Relaxed structures: SrAsH

One point defect at a time was put into SrAsH: As vacancy; Sr vacancy. The perfect cell has 48 atoms. Its lattice was held, and the atoms relaxed.

SrAsH (P21/m), relaxed in r2SCAN:
{"group": "P2_1/m", "cell": {"a": 4.379, "b": 4.778, "c": 6.471, "beta": 97.3}, "sites": [["As", "2e", 0.2666, 0.75, 0.7604], ["H", "2e", 0.0375, 0.25, 0.3881], ["Sr", "2e", 0.2412, 0.75, 0.2534]]}

SrAsH (P21/m), relaxed in r2SCAN+D3(BJ)-ATM:
{"group": "P2_1/m", "cell": {"a": 4.352, "b": 4.754, "c": 6.435, "beta": 97.42}, "sites": [["As", "2e", 0.2666, 0.75, 0.7605], ["H", "2e", 0.0396, 0.25, 0.3892], ["Sr", "2e", 0.241, 0.75, 0.2535]]}

A neutral As vacancy in SrAsH (P21/m), 48-atom cell, relaxed in r2SCAN:
47
Lattice="-7.9065 0 -6.4549 9.6099 0 -6.3755 0.8517 -9.5569 -6.4152" pbc="T T T"
Sr 3.353 -8.362 -17.589
H 2.34 -5.958 -16.717
H 3.444 -8.362 -14.857
Sr 5.207 -6.056 -14.462
Sr 0.734 -5.877 -14.511
As -1.286 -8.362 -14.362
As 3.052 -3.643 -14.372
As 7.439 -8.362 -14.334
As 0.327 -6.01 -11.354
As -4.099 -5.994 -11.321
As 4.641 -5.974 -11.306
As 0.293 -1.183 -11.286
As 4.66 -1.174 -11.281
Sr -1.868 -8.362 -11.227
Sr 6.894 -8.362 -11.195
As 9.051 -5.985 -11.247
Sr -1.886 -3.601 -11.243
Sr 2.515 -3.573 -11.212
Sr 6.872 -3.567 -11.203
Sr 2.529 -8.362 -11.053
H 5.883 -6.008 -10.381
H -2.875 -1.16 -10.421
H -2.893 -5.959 -10.349
H 1.501 -5.927 -10.348
H 1.488 -1.209 -10.302
H 5.866 -1.208 -10.31
H -3.337 -8.362 -8.984
H 5.479 -8.362 -8.951
H 1.001 -8.362 -8.888
H -3.412 -3.625 -8.95
H 1.008 -3.588 -8.94
H 9.766 -3.58 -8.9
H 5.346 -3.542 -8.91
Sr -0.01 -5.974 -8.052
Sr -0.117 -1.29 -8.095
Sr -4.399 -1.212 -8.066
Sr 4.359 -5.956 -8.026
As -2.209 -3.631 -7.982
As 2.201 -3.524 -7.957
Sr 4.356 -1.111 -8.047
As 2.205 -8.362 -7.911
As 6.549 -3.536 -7.942
As -0.525 -1.158 -4.939
As 3.789 -1.193 -4.89
Sr 1.663 -3.595 -4.797
H 0.65 -1.241 -3.932
Sr -0.862 -1.194 -1.637

A neutral As vacancy in SrAsH (P21/m), 48-atom cell, relaxed in PBEsol:
47
Lattice="-7.7139 0 -6.3086 9.4503 0 -6.3221 0.8682 -9.4615 -6.3153" pbc="T T T"
Sr 3.359 -8.279 -17.316
H 3.406 -8.279 -14.613
Sr 5.184 -5.995 -14.257
Sr 0.823 -5.838 -14.287
As 3.077 -3.604 -14.151
As -1.185 -8.279 -14.114
As 7.37 -8.279 -14.135
As 0.371 -5.949 -11.174
As -3.97 -5.936 -11.116
As 4.604 -5.909 -11.145
As 8.917 -5.923 -11.123
As 0.335 -1.173 -11.116
As 4.612 -1.161 -11.123
Sr -1.783 -8.279 -11.025
Sr 6.8 -8.279 -11.039
Sr -1.8 -3.568 -11.04
Sr 2.508 -3.538 -11.036
Sr 6.782 -3.528 -11.047
Sr 2.531 -8.279 -10.904
H 1.577 -5.878 -10.165
H 5.873 -5.938 -10.216
H -2.709 -1.158 -10.209
H -7.02 -5.887 -10.125
H -2.739 -5.903 -10.137
H 1.562 -1.209 -10.132
H 5.843 -1.193 -10.143
H 5.359 -8.279 -8.856
H -3.27 -8.279 -8.849
H 0.987 -8.279 -8.791
H -3.348 -3.592 -8.803
H 9.566 -3.55 -8.827
H 0.984 -3.546 -8.82
H 5.234 -3.504 -8.81
Sr -0.045 -1.258 -7.972
Sr 0.045 -5.913 -7.933
Sr 4.327 -5.899 -7.926
Sr -4.255 -1.197 -7.92
Sr 4.316 -1.102 -7.942
As 2.208 -8.279 -7.795
As -2.112 -3.591 -7.837
As 2.208 -3.492 -7.836
As 6.47 -3.505 -7.844
As -0.497 -1.147 -4.858
As 3.736 -1.187 -4.83
Sr 1.64 -3.558 -4.721
H 0.709 -1.218 -3.849
Sr -0.823 -1.183 -1.618

A neutral As vacancy in SrAsH (P21/m), 48-atom cell, relaxed in r2SCAN+D3(BJ)-ATM:
47
Lattice="-7.8506 0 -6.4084 9.5575 0 -6.3484 0.8534 -9.5073 -6.3784" pbc="T T T"
Sr 3.334 -8.319 -17.517
H 6.207 -8.319 -15.271
H 3.119 -8.319 -14.596
Sr 0.803 -5.91 -14.429
As -1.273 -8.319 -14.279
As 7.387 -8.319 -14.262
As 3.053 -3.617 -14.289
As 0.34 -5.977 -11.29
Sr -1.848 -8.319 -11.157
As -4.068 -5.966 -11.24
As 9.011 -5.956 -11.205
As 4.637 -5.936 -11.245
Sr -1.849 -3.584 -11.168
As 0.307 -1.175 -11.235
As 4.636 -1.165 -11.21
Sr 2.535 -8.319 -11.056
Sr 6.86 -8.319 -11.137
Sr 2.51 -3.559 -11.15
Sr 6.855 -3.547 -11.138
H 5.87 -5.979 -10.311
H -7.194 -5.933 -10.29
H -2.852 -5.94 -10.281
H 1.513 -5.919 -10.281
H -2.834 -1.152 -10.341
H 1.51 -1.197 -10.26
H 5.852 -1.191 -10.251
H 1 -8.319 -8.872
H 5.431 -8.319 -8.908
H -3.361 -3.575 -8.905
H 1.007 -3.554 -8.895
H 5.343 -3.555 -8.875
H 9.711 -3.577 -8.865
Sr -0.05 -1.22 -8.051
Sr -4.335 -5.966 -8.02
Sr 0.004 -5.938 -8.017
Sr 4.346 -5.931 -7.985
Sr -4.358 -1.199 -8.015
Sr 4.369 -1.165 -7.99
As 2.198 -8.319 -7.89
As -2.161 -3.582 -7.93
As 2.199 -3.513 -7.911
As 6.543 -3.549 -7.9
As -0.514 -1.154 -4.912
As 3.783 -1.194 -4.867
Sr 1.657 -3.572 -4.771
H 0.659 -1.211 -3.903
Sr -0.849 -1.193 -1.638

A neutral Sr vacancy in SrAsH (P21/m), 48-atom cell, relaxed in r2SCAN:
47
Lattice="-7.9065 0 -6.4549 9.6099 0 -6.3755 0.8517 -9.5569 -6.4152" pbc="T T T"
H 2.209 -8.362 -15.525
H 6.24 -8.362 -15.341
Sr 0.876 -5.997 -14.465
As -1.31 -8.362 -14.378
As 7.429 -8.362 -14.364
As 3.063 -3.583 -14.325
As 3.028 -8.362 -14.235
As -4.027 -5.962 -11.277
As 0.31 -5.967 -11.275
As 4.697 -5.977 -11.264
As 0.263 -1.272 -11.26
Sr -1.913 -8.362 -11.211
Sr 2.526 -8.362 -11.186
Sr 6.991 -8.362 -11.202
As 9.021 -5.896 -11.22
Sr -1.836 -3.564 -11.2
Sr 6.922 -3.603 -11.16
Sr 2.523 -3.549 -11.16
As 4.732 -1.206 -11.237
H -7.176 -6.296 -10.642
H 1.582 -0.872 -10.603
H -2.765 -5.811 -10.396
H 1.529 -5.97 -10.334
H 5.89 -5.991 -10.288
H -2.869 -1.177 -10.328
H 1.112 -8.362 -9.055
H 5.405 -8.362 -8.9
H -3.375 -3.57 -8.901
H 1 -3.596 -8.862
H 5.384 -3.598 -8.861
H 9.758 -3.572 -8.822
Sr -4.404 -6.025 -8.092
Sr 4.354 -1.143 -8.052
Sr 0.005 -6.021 -7.967
Sr 4.362 -5.99 -7.985
Sr -4.397 -1.178 -8.024
Sr 0.024 -1.171 -8.049
As 2.175 -8.362 -7.931
As -2.169 -3.583 -7.942
As 2.212 -3.585 -7.91
As 6.589 -3.585 -7.903
As -0.542 -1.2 -4.86
As 3.845 -1.191 -4.849
Sr 1.672 -3.619 -4.745
H -3.616 -1.357 -3.981
H 0.678 -1.198 -3.919
Sr -0.847 -1.146 -1.552

A neutral Sr vacancy in SrAsH (P21/m), 48-atom cell, relaxed in PBEsol:
47
Lattice="-7.7139 0 -6.3086 9.4503 0 -6.3221 0.8682 -9.4615 -6.3153" pbc="T T T"
H 2.186 -8.279 -15.307
H 6.142 -8.279 -15.15
As 7.359 -8.279 -14.166
Sr 0.945 -5.933 -14.237
As -1.198 -8.279 -14.134
As 3.083 -3.542 -14.101
As 3.049 -8.279 -14.021
As -3.913 -5.916 -11.085
As 0.355 -5.912 -11.094
As 4.66 -5.92 -11.111
As 8.896 -5.835 -11.086
As 0.314 -1.261 -11.08
As 4.67 -1.18 -11.092
Sr -1.825 -8.279 -11.013
Sr 2.525 -8.279 -11.002
Sr 6.902 -8.279 -11.045
Sr 6.825 -3.559 -11.01
Sr -1.757 -3.537 -11.004
Sr 2.52 -3.523 -10.983
H -6.917 -6.202 -10.407
H 1.665 -0.895 -10.413
H -2.63 -5.78 -10.186
H 1.6 -5.915 -10.144
H 5.885 -5.928 -10.135
H -2.698 -1.168 -10.128
H 1.079 -8.279 -8.907
H 5.288 -8.279 -8.8
H 5.277 -3.561 -8.779
H -3.305 -3.535 -8.772
H 0.981 -3.55 -8.754
H 9.564 -3.547 -8.76
Sr 4.321 -1.137 -7.951
Sr -4.261 -5.959 -7.944
Sr 4.335 -5.926 -7.894
Sr -4.247 -1.17 -7.887
Sr 0.077 -1.163 -7.921
As 2.189 -8.279 -7.794
Sr 0.06 -5.959 -7.846
As -2.076 -3.552 -7.801
As 2.215 -3.554 -7.786
As 6.506 -3.544 -7.808
As -0.513 -1.185 -4.778
As 3.792 -1.177 -4.796
Sr 1.652 -3.573 -4.668
H -3.498 -1.316 -3.871
H 0.732 -1.181 -3.828
Sr -0.808 -1.137 -1.531

A neutral Sr vacancy in SrAsH (P21/m), 48-atom cell, relaxed in r2SCAN+D3(BJ)-ATM:
47
Lattice="-7.8506 0 -6.4084 9.5575 0 -6.3484 0.8534 -9.5073 -6.3784" pbc="T T T"
H 2.206 -8.319 -15.447
H 6.209 -8.319 -15.265
Sr 0.889 -5.967 -14.383
As -1.286 -8.319 -14.292
As 7.399 -8.319 -14.289
As 3.026 -8.319 -14.159
As 3.06 -3.564 -14.243
As -3.998 -5.937 -11.21
As 0.321 -5.937 -11.21
As 4.681 -5.945 -11.203
As 8.981 -5.87 -11.165
As 0.277 -1.261 -11.195
As 4.706 -1.193 -11.18
Sr -1.889 -8.319 -11.144
Sr 2.522 -8.319 -11.119
Sr 6.959 -8.319 -11.142
Sr 6.89 -3.582 -11.101
Sr -1.814 -3.548 -11.131
Sr 2.519 -3.53 -11.096
H -7.106 -6.265 -10.569
H 1.598 -0.865 -10.539
H 1.539 -5.939 -10.266
H -2.739 -5.794 -10.323
H -2.829 -1.173 -10.259
H 5.875 -5.958 -10.229
H 1.102 -8.319 -8.992
H 5.372 -8.319 -8.86
H -3.352 -3.551 -8.853
H 0.995 -3.577 -8.817
H 5.352 -3.58 -8.823
H 9.699 -3.554 -8.787
Sr -4.368 -5.993 -8.04
Sr -4.358 -1.172 -7.975
Sr 0.036 -1.164 -8.005
Sr 4.336 -1.137 -8.01
As 2.174 -8.319 -7.875
Sr 0.016 -5.99 -7.921
Sr 4.346 -5.959 -7.945
As -2.147 -3.565 -7.893
As 2.207 -3.566 -7.865
As 6.557 -3.565 -7.863
As -0.533 -1.193 -4.832
As 3.828 -1.186 -4.825
Sr 1.665 -3.601 -4.717
H -3.592 -1.336 -3.944
H 0.686 -1.191 -3.888
Sr -0.837 -1.141 -1.543
